Relaxed structures: HfTaPd2Si4

The amount of Pt in strained HfTaPd2Si4 was varied, by putting it in place of one Pd atom (site 1 of 2) in cells of 32 and 16 atoms. In each cell the atoms and the lattice normal to the strained plane relaxed.

HfTaPd2Si4 (Pm), under -1% of biaxial strain in the (100) plane (on the ordered crystal's own axes), relaxed in PBE (VASP):
{"group": "Pm", "cell": {"a": 4.948, "b": 3.578, "c": 7.188, "beta": 91.37}, "sites": [["Hf", "1b", 0.1441, 0.5, 0.1657], ["Pd", "1a", 0.6601, 0, 0.3473], ["Pd", "1a", 0.8418, 0, 0.8379], ["Si", "1a", 0.165, 0, 0.4406], ["Si", "1a", 0.3375, 0, 0.9277], ["Si", "1b", 0.6435, 0.5, 0.0524], ["Si", "1b", 0.8516, 0.5, 0.5626], ["Ta", "1b", 0.3565, 0.5, 0.6659]]}

HfTaPd2Si4 (Pm), under -1% of biaxial strain in the (100) plane (on the ordered crystal's own axes), relaxed in LAK (VASP):
{"group": "Pm", "cell": {"a": 4.984, "b": 3.578, "c": 7.188, "beta": 91.01}, "sites": [["Hf", "1b", 0.1417, 0.5, 0.1643], ["Pd", "1a", 0.6578, 0, 0.3543], ["Pd", "1a", 0.8468, 0, 0.8393], ["Si", "1a", 0.1572, 0, 0.4415], ["Si", "1a", 0.3468, 0, 0.9285], ["Si", "1b", 0.6403, 0.5, 0.0484], ["Si", "1b", 0.8542, 0.5, 0.5603], ["Ta", "1b", 0.355, 0.5, 0.6634]]}

Pt substituting for Pd (site 1 of 2) in HfTaPd2Si4 (Pm), under -1% of biaxial strain in the (100) plane (on the ordered crystal's own axes), 12.5% Pt, relaxed in PBE (VASP):
32
Lattice="0 7.0736 4.948 7.1565 0.1144 -4.944 -7.1565 0.1144 -4.944" pbc="T T T"
Si -1.754 0.563 -6.705
Si 1.754 0.563 -6.705
Pt 0 2.67 -6.6
Si -1.798 4.167 -5.688
Si 1.798 4.167 -5.688
Pd 0 6.156 -5.731
Hf -5.377 1.291 -4.226
Hf -1.786 1.284 -4.232
Hf 1.786 1.284 -4.232
Hf 5.377 1.291 -4.226
Si -3.577 3.252 -4.133
Si 0 3.257 -4.123
Si 3.577 3.252 -4.133
Si 0 6.722 -3.286
Ta -1.789 4.849 -3.188
Ta 1.789 4.849 -3.188
Si -1.791 0.407 -1.758
Si 1.791 0.407 -1.758
Pd -3.539 2.529 -1.684
Pd 0 2.541 -1.663
Pd 3.539 2.529 -1.684
Pd 0 6.029 -0.784
Pd -3.562 6.051 -0.778
Pd 3.562 6.051 -0.778
Si -1.788 4.07 -0.732
Si 1.788 4.07 -0.732
Si 0 3.155 0.835
Si -3.59 6.635 1.684
Si 0 6.621 1.675
Si 3.59 6.635 1.684
Ta -1.803 4.746 1.758
Ta 1.803 4.746 1.758

Pt substituting for Pd (site 1 of 2) in HfTaPd2Si4 (Pm), under -1% of biaxial strain in the (100) plane (on the ordered crystal's own axes), 25% Pt, relaxed in PBE (VASP):
16
Lattice="3.5782 0.125 -4.9497 3.5782 -0.125 4.9497 -3.5782 -7.188 0.0113" pbc="T T T"
Si 3.578 -0.467 -3.3
Ta 1.773 -2.337 -3.184
Si -1.751 -6.743 -1.758
Si 1.751 -6.743 -1.758
Pd 3.578 -4.655 -1.663
Pt 0 -4.629 -1.646
Pd 3.578 -1.147 -0.786
Si 1.782 -3.122 -0.732
Hf -1.789 -6.022 0.725
Hf 1.789 -6.022 0.725
Si 3.578 -4.062 0.826
Si 0 -4.045 0.839
Si 3.578 -0.559 1.678
Ta 1.805 -2.462 1.766
Pd 3.578 -1.24 4.142
Si 1.796 -3.247 4.217

Pt substituting for Pd (site 1 of 2) in HfTaPd2Si4 (Pm), under -1% of biaxial strain in the (100) plane (on the ordered crystal's own axes), 25% Pt, relaxed in LAK (VASP):
16
Lattice="3.5782 0.0987 -4.9862 3.5782 -0.0987 4.9862 -3.5782 -7.1879 -0.0266" pbc="T T T"
Si 3.578 -0.48 -3.277
Ta 1.775 -2.385 -3.231
Si -1.752 -6.783 -1.833
Si 1.752 -6.783 -1.833
Pd 3.578 -4.605 -1.71
Pt 0 -4.532 -1.68
Pd 3.578 -1.136 -0.77
Si 1.789 -3.148 -0.739
Hf -1.786 -6.03 0.674
Hf 1.786 -6.03 0.674
Si 3.578 -4.064 0.789
Si 0 -4.038 0.785
Si 3.578 -0.553 1.736
Ta 1.803 -2.484 1.756
Si 1.789 -3.247 4.247
Pd 3.578 -1.207 4.198
